Relaxed structures: CdSiN2

In CdSiN2, every Si atom was replaced by Ge or Sn. Each began in the structure of CdSiN2, and the atoms and the lattice relaxed within its symmetry.

CdSnN2 (R3m), relaxed in PBEsol (VASP):
{"group": "R3m", "cell": {"a": 3.522, "c": 17.587}, "sites": [["Cd", "3a", 0, 0, 0.4358], ["N", "3a", 0, 0, 0.0567], ["N", "3a", 0, 0, 0.5672], ["Sn", "3a", 0, 0, 0.9431]]}

CdGeN2 (R3m), held on the lattice of CdSiN2, relaxed in PBEsol (VASP) (doubtful):
{"group": "R3m", "cell": {"a": 3.133, "c": 17.129}, "sites": [["Cd", "3a", 0, 0, 0.5572], ["Ge", "3a", 0, 0, 0.0552], ["N", "3a", 0, 0, 0.4301], ["N", "3a", 0, 0, 0.9548]]}
